Relaxed structures: CaAl2Se4

Films of CaAl2Se4 with (100) faces were cut to different thicknesses. Each has the bulk's composition, and bare surfaces. Indices refer to the conventional cell of the ordered crystal (I422). The in-plane lattice was held at the bulk's, and all atoms relaxed.

CaAl2Se4 (I422), relaxed in HSE06:
{"group": "I422", "cell": {"a": 7.582, "c": 6.168}, "sites": [["Al", "4c", 0, 0.5, 0], ["Ca", "2a", 0, 0, 0], ["Se", "8j", 0.1709, 0.3291, 0.75]]}

The (100) surface of CaAl2Se4 (I422), 3.7 Å film, relaxed in HSE06:
7
Lattice="7.5822 0 0 0 6.1675 0 0 0 15.6136" pbc="T T F"
Se 1.439 1.564 6.636
Se 6.144 4.603 6.636
Al 0 0 7.807
Al 0 3.084 7.807
Ca 3.791 3.084 7.807
Se 6.144 1.564 8.978
Se 1.439 4.603 8.978

The (100) surface of CaAl2Se4 (I422), 3.7 Å film, relaxed in PBEsol:
7
Lattice="7.4444 0 0 0 6.1374 0 0 0 15.6136" pbc="T T F"
Se 1.438 1.555 6.62
Se 6.006 4.583 6.62
Al 0 0 7.807
Al 0 3.069 7.807
Ca 3.722 3.069 7.807
Se 6.006 1.555 8.994
Se 1.438 4.583 8.994

The (100) surface of CaAl2Se4 (I422), 3.7 Å film, relaxed in r2SCAN:
7
Lattice="7.5861 0 0 0 6.1731 0 0 0 15.6136" pbc="T T F"
Se 1.444 1.564 6.641
Se 6.142 4.609 6.641
Al 0 0 7.807
Al 0 3.087 7.807
Ca 3.793 3.087 7.807
Se 6.142 1.564 8.972
Se 1.444 4.609 8.972

The (100) surface of CaAl2Se4 (I422), 7.4 Å film, relaxed in HSE06:
14
Lattice="7.5822 0 0 0 6.1675 0 0 0 19.3364" pbc="T T F"
Se 1.452 1.626 6.413
Se 6.13 4.542 6.413
Al 0 0 7.435
Al 0 3.084 7.605
Ca 3.791 3.084 8.165
Se 6.273 1.48 8.846
Se 1.309 4.688 8.846
Se 2.482 1.604 10.491
Se 5.1 4.564 10.491
Ca 0 0 11.171
Al 3.791 0 11.731
Al 3.791 3.084 11.901
Se 5.243 1.458 12.924
Se 2.339 4.709 12.924

The (100) surface of CaAl2Se4 (I422), 7.4 Å film, relaxed in PBEsol:
14
Lattice="7.4444 0 0 0 6.1374 0 0 0 19.3364" pbc="T T F"
Se 1.451 1.623 6.453
Se 5.993 4.515 6.453
Al 0 0 7.496
Al 0 3.069 7.674
Ca 3.722 3.069 8.141
Se 6.125 1.467 8.913
Se 1.32 4.67 8.913
Se 2.402 1.601 10.423
Se 5.042 4.536 10.423
Ca 0 0 11.195
Al 3.722 0 11.663
Al 3.722 3.069 11.841
Se 5.173 1.446 12.883
Se 2.271 4.691 12.883

The (100) surface of CaAl2Se4 (I422), 7.4 Å film, relaxed in r2SCAN:
14
Lattice="7.5861 0 0 0 6.1731 0 0 0 19.3364" pbc="T T F"
Se 1.457 1.626 6.422
Se 6.129 4.547 6.422
Al 0 0 7.441
Al 0 3.087 7.608
Ca 3.793 3.087 8.167
Se 6.274 1.482 8.849
Se 1.312 4.691 8.849
Se 2.481 1.604 10.487
Se 5.105 4.569 10.487
Ca 0 0 11.169
Al 3.793 0 11.729
Al 3.793 3.087 11.895
Se 5.25 1.461 12.915
Se 2.336 4.712 12.915

The (100) surface of CaAl2Se4 (I422), 11.2 Å film, relaxed in HSE06:
21
Lattice="7.5822 0 0 0 6.1675 0 0 0 23.0591" pbc="T T F"
Se 1.421 1.616 6.381
Se 6.161 4.552 6.381
Al 0 0 7.481
Al 0 3.084 7.61
Ca 3.791 3.084 7.955
Se 6.275 1.497 8.867
Se 1.307 4.67 8.867
Se 2.462 1.543 10.27
Se 5.12 4.625 10.27
Ca 0 0 11.53
Al 3.791 0 11.53
Al 3.791 3.084 11.53
Se 5.12 1.543 12.79
Se 2.462 4.625 12.79
Se 1.307 1.497 14.192
Se 6.275 4.67 14.192
Ca 3.791 3.084 15.104
Al 0 3.084 15.449
Al 0 0 15.579
Se 6.161 1.616 16.678
Se 1.421 4.552 16.678

The (100) surface of CaAl2Se4 (I422), 11.2 Å film, relaxed in PBEsol:
21
Lattice="7.4444 0 0 0 6.1374 0 0 0 23.0591" pbc="T T F"
Se 1.417 1.612 6.452
Se 6.027 4.525 6.452
Al 0 0 7.568
Al 0 3.069 7.708
Ca 3.722 3.069 8.007
Se 6.13 1.485 8.969
Se 1.315 4.653 8.969
Se 2.384 1.536 10.257
Se 5.061 4.602 10.257
Ca 0 0 11.53
Al 3.722 0 11.53
Al 3.722 3.069 11.53
Se 5.061 1.536 12.802
Se 2.384 4.602 12.802
Se 1.315 1.485 14.09
Se 6.13 4.653 14.09
Ca 3.722 3.069 15.053
Al 0 3.069 15.351
Al 0 0 15.491
Se 6.027 1.612 16.607
Se 1.417 4.525 16.607

The (100) surface of CaAl2Se4 (I422), 11.2 Å film, relaxed in r2SCAN:
21
Lattice="7.5861 0 0 0 6.1731 0 0 0 23.0591" pbc="T T F"
Se 1.427 1.616 6.385
Se 6.159 4.557 6.385
Al 0 0 7.48
Al 0 3.087 7.606
Ca 3.793 3.087 7.96
Se 6.279 1.5 8.865
Se 1.308 4.674 8.865
Se 2.462 1.545 10.271
Se 5.124 4.628 10.271
Ca 0 0 11.53
Al 3.793 0 11.53
Al 3.793 3.087 11.53
Se 5.124 1.545 12.788
Se 2.462 4.628 12.788
Se 1.308 1.5 14.194
Se 6.279 4.674 14.194
Ca 3.793 3.087 15.099
Al 0 3.087 15.453
Al 0 0 15.579
Se 6.159 1.616 16.674
Se 1.427 4.557 16.674

The (100) surface of CaAl2Se4 (I422), 14.9 Å film, relaxed in HSE06:
28
Lattice="7.5822 0 0 0 6.1675 0 0 0 26.7818" pbc="T T F"
Se 1.424 1.619 6.332
Se 6.158 4.548 6.332
Al 0 0 7.418
Al 0 3.084 7.559
Ca 3.791 3.084 7.94
Se 6.279 1.492 8.815
Se 1.303 4.676 8.815
Se 2.488 1.555 10.237
Se 5.094 4.612 10.237
Ca 0 0 11.35
Al 3.791 0 11.518
Al 3.791 3.084 11.557
Se 5.119 1.528 12.788
Se 2.463 4.64 12.788
Se 1.328 1.556 13.994
Se 6.254 4.612 13.994
Al 0 0 15.225
Al 0 3.084 15.264
Ca 3.791 3.084 15.431
Se 6.28 1.529 16.544
Se 1.303 4.639 16.544
Se 2.488 1.592 17.967
Se 5.095 4.576 17.967
Ca 0 0 18.841
Al 3.791 0 19.223
Al 3.791 3.084 19.364
Se 5.215 1.465 20.449
Se 2.367 4.703 20.449

The (100) surface of CaAl2Se4 (I422), 14.9 Å film, relaxed in PBEsol:
28
Lattice="7.4444 0 0 0 6.1374 0 0 0 26.7818" pbc="T T F"
Se 1.419 1.615 6.447
Se 6.025 4.523 6.447
Al 0 0 7.553
Al 0 3.069 7.701
Ca 3.722 3.069 8.022
Se 6.131 1.481 8.96
Se 1.313 4.656 8.96
Se 2.409 1.546 10.261
Se 5.035 4.592 10.261
Ca 0 0 11.43
Al 3.722 0 11.553
Al 3.722 3.069 11.586
Se 5.055 1.524 12.84
Se 2.389 4.614 12.84
Se 1.333 1.545 13.942
Se 6.111 4.592 13.942
Al 0 0 15.196
Al 0 3.069 15.228
Ca 3.722 3.069 15.351
Se 6.131 1.523 16.521
Se 1.313 4.615 16.521
Se 2.409 1.588 17.822
Se 5.036 4.55 17.822
Ca 0 0 18.76
Al 3.722 0 19.081
Al 3.722 3.069 19.229
Se 5.142 1.454 20.335
Se 2.303 4.683 20.335

The (100) surface of CaAl2Se4 (I422), 14.9 Å film, relaxed in r2SCAN:
28
Lattice="7.5861 0 0 0 6.1731 0 0 0 26.7818" pbc="T T F"
Se 1.429 1.619 6.335
Se 6.157 4.554 6.335
Al 0 0 7.419
Al 0 3.087 7.555
Ca 3.793 3.087 7.942
Se 6.282 1.495 8.814
Se 1.304 4.678 8.814
Se 2.488 1.556 10.234
Se 5.098 4.617 10.234
Ca 0 0 11.352
Al 3.793 0 11.513
Al 3.793 3.087 11.551
Se 5.12 1.53 12.782
Se 2.466 4.643 12.782
Se 1.327 1.556 14
Se 6.259 4.617 14
Al 0 0 15.231
Al 0 3.087 15.269
Ca 3.793 3.087 15.43
Se 6.281 1.53 16.548
Se 1.305 4.643 16.548
Se 2.489 1.592 17.968
Se 5.097 4.581 17.968
Ca 0 0 18.84
Al 3.793 0 19.226
Al 3.793 3.087 19.363
Se 5.222 1.468 20.446
Se 2.364 4.705 20.446
